Relaxed structures: MgZnSe2

A uniaxial stress strained MgZnSe2 along [0001]. Positive strain is tensile. Indices refer to the conventional cell of the ordered crystal (R3m). On the cubic axes of the simpler crystal in which Mg and Zn aren't told apart, [0001] is of the type <111>. The atoms and the rest of the lattice relaxed, so that the only stress is the imposed one.

MgZnSe2 (R3m), -1.5% uniaxial strain along [0001], relaxed in PBEsol (VASP):
{"group": "R3m", "cell": {"a": 4.101, "c": 19.833}, "sites": [["Mg", "3a", 0, 0, 0.4997], ["Se", "3a", 0, 0, 0.1221], ["Se", "3a", 0, 0, 0.6287], ["Zn", "3a", 0, 0, 0.9995]]}

MgZnSe2 (R3m), +1.5% uniaxial strain along [0001], relaxed in PBEsol (VASP):
{"group": "R3m", "cell": {"a": 4.067, "c": 20.437}, "sites": [["Mg", "3a", 0, 0, 0.5008], ["Se", "3a", 0, 0, 0.1207], ["Se", "3a", 0, 0, 0.6279], ["Zn", "3a", 0, 0, 0.0007]]}

MgZnSe2 (R3m), +3% uniaxial strain along [0001], relaxed in PBEsol (VASP):
{"group": "R3m", "cell": {"a": 4.051, "c": 20.739}, "sites": [["Mg", "3a", 0, 0, 0.5012], ["Se", "3a", 0, 0, 0.1201], ["Se", "3a", 0, 0, 0.6275], ["Zn", "3a", 0, 0, 0.0012]]}

MgZnSe2 (R3m), +3% uniaxial strain along [0001], other dimensions held, relaxed in PBEsol (VASP):
{"group": "R3m", "cell": {"a": 4.084, "c": 20.739}, "sites": [["Mg", "3a", 0, 0, 0.4991], ["Se", "3a", 0, 0, 0.3723], ["Se", "3a", 0, 0, 0.8796], ["Zn", "3a", 0, 0, 0.999]]}
